Relaxed structures: Y6UO12

In Y6UO12, one O atom in 24 (4-fold site) was replaced by N or S. All runs used one cell of 38 atoms, in which the atoms and the lattice relaxed.

Y6UO12 (R-3), relaxed in PBEsol:
{"group": "R-3", "cell": {"a": 9.88, "c": 9.319}, "sites": [["O", "18f", 0.0306, 0.8099, 0.398], ["O", "18f", 0.0366, 0.8398, 0.887], ["U", "3a", 0, 0, 0], ["Y", "18f", 0.0379, 0.7863, 0.6413]]}

N substituting for O (4-fold site) in Y6UO12 (R-3), 1 in 24, spin-polarized, relaxed in PBEsol:
38
Lattice="4.9631 -2.8477 6.2345 -4.9096 -2.8558 6.1883 -0.0338 -5.7282 -6.2227" pbc="T T T"
O 1.226 -7.339 -2.508
O -2.045 -6.013 -2.539
O 0.722 -3.842 -2.47
O -0.786 -7.641 -0.626
O 2.047 -5.446 -0.6
N -1.239 -4.123 -0.599
Y 1.424 -7.533 -0.251
Y -2.311 -6.109 -0.258
Y 0.893 -3.54 -0.204
O -3.176 -8.264 1.019
O 3.781 -7.196 1.046
O -0.608 -1.659 1.063
O 1.169 -7.082 2.051
O -1.791 -6.071 2.075
O 0.621 -3.994 2.079
Y -3.509 -4.695 2.849
Y 0.878 -9.276 2.864
Y 2.657 -3.175 2.89
U -0.003 -5.711 3.089
Y -2.633 -8.235 3.317
Y 3.462 -6.74 3.331
Y -0.846 -2.17 3.325
O -0.588 -7.403 4.142
O 1.746 -5.389 4.154
O -1.146 -4.352 4.15
O 0.611 -9.744 5.144
O -3.75 -4.224 5.141
O 3.187 -3.172 5.175
U 4.96 -2.847 6.23
Y -0.824 -7.874 6.422
Y 2.331 -5.348 6.44
Y -1.395 -3.88 6.446
O 1.302 -7.339 6.8
O -1.974 -5.973 6.811
O 0.83 -3.803 6.82
O -0.75 -7.608 8.69
O 2.057 -5.455 8.719
O -1.202 -4.07 8.709

S substituting for O (4-fold site) in Y6UO12 (R-3), 1 in 24, relaxed in PBEsol:
38
Lattice="5.0533 -2.7408 6.2155 -5.0652 -2.9007 6.1517 -0.1317 -5.7599 -6.2381" pbc="T T T"
O 1.067 -7.243 -2.603
O 0.755 -3.795 -2.507
O -1.004 -7.695 -0.727
O 2.161 -5.42 -0.694
Y 1.2 -7.415 -0.374
Y 1.158 -3.467 -0.303
Y -2.679 -6.375 -0.208
S -1.108 -4.415 -0.223
O -3.384 -8.345 0.894
O -0.718 -1.611 1.042
O 3.87 -7.145 1.122
O 1.032 -7 1.905
O -1.989 -6.16 2.094
O 0.698 -3.921 2.118
Y 0.737 -9.175 2.819
Y -3.702 -4.714 2.754
Y 2.682 -3.1 2.912
U -0.063 -5.67 2.996
Y -2.755 -8.205 3.196
Y 3.561 -6.705 3.338
Y -0.928 -2.146 3.272
O 2.745 -8.774 3.692
O -0.612 -7.381 4.037
O 1.748 -5.471 4.137
O -1.176 -4.358 4.107
O -3.973 -4.235 5.038
O 0.362 -9.738 5.087
O 3.115 -3.04 5.187
U 4.975 -2.765 6.201
Y -0.919 -7.896 6.376
Y 2.208 -5.234 6.408
Y -1.409 -3.873 6.428
O 1.143 -7.289 6.732
O -1.995 -5.958 6.765
O 0.767 -3.666 6.799
O -0.895 -7.597 8.663
O 2.03 -5.351 8.661
O -1.257 -4.059 8.682
